Relaxed structures: NiMnSb

In NiMnSb, one Sb atom in 8 was replaced by Ga, Ge or Pb. All runs used one cell of 24 atoms, in which the atoms and the lattice relaxed.

NiMnSb (F-43m), spin-polarized, relaxed in LAK (VASP):
{"group": "F-43m", "cell": {"a": 5.993}, "sites": [["Mn", "4c", 0.25, 0.25, 0.25], ["Ni", "4a", 0, 0, 0], ["Sb", "4d", 0.25, 0.25, 0.75]]}

Ga substituting for Sb in NiMnSb (F-43m), 1 in 8, spin-polarized, relaxed in PBEsol (VASP):
{"group": "F-43m", "cell": {"a": 11.551}, "sites": [["Ga", "4d", 0.25, 0.25, 0.75], ["Mn", "4a", 0, 0, 0], ["Mn", "4b", 0, 0, 0.5], ["Mn", "24g", 0.0067, 0.25, 0.75], ["Ni", "16e", 0.1252, 0.1252, 0.1252], ["Ni", "16e", 0.1263, 0.1263, 0.6263], ["Sb", "4c", 0.25, 0.25, 0.25], ["Sb", "24f", 0, 0, 0.2499]]}

Ge substituting for Sb in NiMnSb (F-43m), 1 in 8, spin-polarized, relaxed in PBEsol (VASP):
{"group": "F-43m", "cell": {"a": 11.56}, "sites": [["Ge", "4d", 0.25, 0.25, 0.75], ["Mn", "4a", 0, 0, 0], ["Mn", "4b", 0, 0, 0.5], ["Mn", "24g", 0.0049, 0.25, 0.75], ["Ni", "16e", 0.125, 0.125, 0.125], ["Ni", "16e", 0.1278, 0.1278, 0.6278], ["Sb", "4c", 0.25, 0.25, 0.25], ["Sb", "24f", 0, 0, 0.2503]]}

Pb substituting for Sb in NiMnSb (F-43m), 1 in 8, spin-polarized, relaxed in PBEsol (VASP):
{"group": "F-43m", "cell": {"a": 11.654}, "sites": [["Mn", "4a", 0, 0, 0], ["Mn", "4b", 0, 0, 0.5], ["Mn", "24g", 0, 0.25, 0.25], ["Ni", "16e", 0.1219, 0.1219, 0.6219], ["Ni", "16e", 0.1251, 0.1251, 0.1251], ["Pb", "4d", 0.25, 0.25, 0.75], ["Sb", "4c", 0.25, 0.25, 0.25], ["Sb", "24f", 0, 0, 0.2495]]}

Pb substituting for Sb in NiMnSb (F-43m), 1 in 8, spin-polarized, relaxed in LAK (VASP):
{"group": "F-43m", "cell": {"a": 12.034}, "sites": [["Mn", "4a", 0, 0, 0], ["Mn", "4b", 0, 0, 0.5], ["Mn", "24g", 0.0014, 0.25, 0.25], ["Ni", "16e", 0.1216, 0.1216, 0.6216], ["Ni", "16e", 0.125, 0.125, 0.125], ["Pb", "4d", 0.25, 0.25, 0.75], ["Sb", "4c", 0.25, 0.25, 0.25], ["Sb", "24f", 0, 0, 0.2494]]}
